Relaxed structures: SrPt2SnAs

Films of SrPt2SnAs were cut with (010) or (100) faces. Each has the bulk's composition, and bare surfaces. Indices refer to the conventional cell of the ordered crystal (P21/m). The in-plane lattice was held at the bulk's, and all atoms relaxed.

The (100) surface of SrPt2SnAs (P21/m), 9.1 Å film, relaxed in r2SCAN (VASP):
20
Lattice="4.4904 0 0 0 10.4402 0 0 0 20.1025" pbc="T T F"
Sn 1.123 10.208 6.386
As 3.368 6.22 6.586
Sr 3.368 2.736 6.759
Pt 3.368 8.692 6.756
Pt 1.123 5.216 7.111
Pt 1.123 1.299 8.786
Pt 3.368 5.167 8.938
Sr 1.123 7.677 8.936
Sn 3.368 10.3 8.857
As 1.123 3.737 9.059
As 3.368 6.597 11.044
Sn 1.123 0.035 11.245
Sr 3.368 2.657 11.166
Pt 1.123 5.167 11.164
Pt 3.368 9.036 11.316
Pt 3.368 5.119 12.991
Pt 1.123 1.643 13.346
Sr 1.123 7.599 13.344
As 1.123 4.115 13.516
Sn 3.368 0.127 13.717

The (100) surface of SrPt2SnAs (P21/m), 9.1 Å film, relaxed in PBEsol (GPAW):
20
Lattice="4.459 0 0 0 10.4013 0 0 0 20.1025" pbc="T T F"
Sn 1.115 10.154 6.413
As 3.344 6.199 6.598
Sr 3.344 2.718 6.802
Pt 3.344 8.655 6.772
Pt 1.115 5.199 7.133
Pt 1.115 1.284 8.78
Sr 1.115 7.65 8.939
Sn 3.344 10.25 8.872
Pt 3.344 5.134 8.954
As 1.115 3.712 9.07
As 3.344 6.584 11.032
Pt 1.115 5.162 11.148
Sn 1.115 0.046 11.23
Sr 3.344 2.646 11.164
Pt 3.344 9.012 11.322
Pt 3.344 5.097 12.97
Pt 1.115 1.641 13.33
Sr 1.115 7.579 13.301
As 1.115 4.097 13.504
Sn 3.344 0.142 13.69
